Rb2Bi2Fe2O7 (P-3m1)

The starting structure is that of K2Sb2Al2O7 (P-3m1), with Al replaced by Fe, K replaced by Rb, and Sb replaced by Bi.

Method
VASP relaxed the atoms and the lattice in PBE+U, with PBE PAW potentials (O, Fe_pv, Rb_sv, Bi), a 520 eV cutoff, Gaussian smearing of 0.05 eV, U = 5.3 eV on Fe d and 4×3×2 k-points along the computed cell's own vectors. r2SCAN was run once at that geometry, with no U, from the same starting spins. The spins are collinear and spin–orbit coupling is left out, so no moment has an orbital part. An atom's moment is the part within a sphere round it, so the atoms' moments needn't add up to the cell's. In a test, such moments on V to Ni lay typically 0.2 to 0.4 μB from measured ordered moments. In a test, a search of spin orders like the one below ended with antiparallel spins for three in four known antiferromagnets, and with parallel ones for seven in eight ferromagnets.

Computing times, on virtual CPUs of a shared server
Method | k-points | Work | Runs | Total CPU time
PBE+U (VASP) | 4×3×2 | 1 cell of 26 atoms, relaxed | 8 | 4.3 h
r2SCAN (VASP) | 4×3×2 | 1 cell of 26 atoms, fixed geometry | 1 | 67 min
A total includes any relaxation, mostly from another method's geometry, and further runs for band edges, spin states, other properties or references, whose cells and meshes can differ.

A machine-learned potential finds that the relaxed structure, once disturbed, distorts and gains about 5 meV per atom or more. The PBE+U formation energy is against the pure elements, each relaxed by the same method but with no U on Fe. It includes the fitted corrections of Wang et al. (2021) that the Materials Project uses: −0.687 eV for each O and −2.256 eV for each Fe. In a test on known compounds, such values lay typically 0.05 eV per atom from measured enthalpies, and over 0.18 in one case of ten. It doesn't show whether the crystal is stable against other compounds.

Structure
The crystal is trigonal (P-3m1). Its 26-atom cell in JSON:
{"lattice_angstrom": [[-6.0745, 0.0, 0.0], [0.0, 0.0, -8.7131], [0.0, -10.5214, 0.0]], "species": ["O", "O", "O", "O", "O", "O", "O", "O", "O", "O", "O", "O", "O", "O", "Fe", "Fe", "Fe", "Fe", "Rb", "Rb", "Rb", "Rb", "Bi", "Bi", "Bi", "Bi"], "fractional": [[0.5, 0.7102, 0.6694], [0.0, 0.2898, 0.8306], [0.2458, 0.2898, 0.5847], [0.7458, 0.7102, 0.9153], [0.0, 0.0, 0.0], [0.2542, 0.7102, 0.9153], [0.7542, 0.2898, 0.5847], [0.0, 0.7102, 0.1694], [0.5, 0.2898, 0.3306], [0.7458, 0.2898, 0.0847], [0.2458, 0.7102, 0.4153], [0.5, 0.0, 0.5], [0.7542, 0.7102, 0.4153], [0.2542, 0.2898, 0.0847], [0.0, 0.7875, 0.0], [0.0, 0.2125, 0.0], [0.5, 0.7875, 0.5], [0.5, 0.2125, 0.5], [0.0, 0.5885, 0.6667], [0.5, 0.4115, 0.8333], [0.5, 0.5885, 0.1667], [0.0, 0.4115, 0.3333], [0.0, 0.1544, 0.6667], [0.5, 0.8456, 0.8333], [0.5, 0.1544, 0.1667], [0.0, 0.8456, 0.3333]]}

Spin moments in μB, in the same order of atoms:
PBE+U: −0.10 −0.10 0.11 0.11 0.00 0.11 0.11 0.10 0.10 −0.11 −0.11 0.00 −0.11 −0.11 4.18 −4.18 −4.18 4.18 0.00 0.00 0.00 0.00 0.02 0.02 −0.02 −0.02
r2SCAN: −0.14 −0.14 0.15 0.15 0.00 0.15 0.15 0.14 0.14 −0.15 −0.15 0.00 −0.15 −0.15 3.94 −3.94 −3.94 3.94 0.00 0.00 0.00 0.00 0.02 0.02 −0.02 −0.02

Results
Net spin moment of the 26-atom cell: PBE+U gives 0.00 μB, r2SCAN gives 0.00 μB
Formation energy: PBE+U gives −1.717 eV/atom
Volume: PBE+U gives 21.42 Å³ per atom

In PBE+U the state given has antiparallel spins that cancel, and a gap at the computed k-points. Its spins started with sizes of 5 μB on Fe. The cell was doubled to hold this order. The crystal was first relaxed from a start with parallel spins, and two other patterns of signs were then tried at that geometry. The lower lay 104 meV per atom of Fe below the first state, so it was relaxed in its turn and is the one given. The first had parallel spins, with a net moment of 20.00 μB for this cell. An order that wasn't tried may lie lower. The relaxation kept the symmetry of the atoms and their starting spins. Any distortions of under 0.02 Å were then averaged out.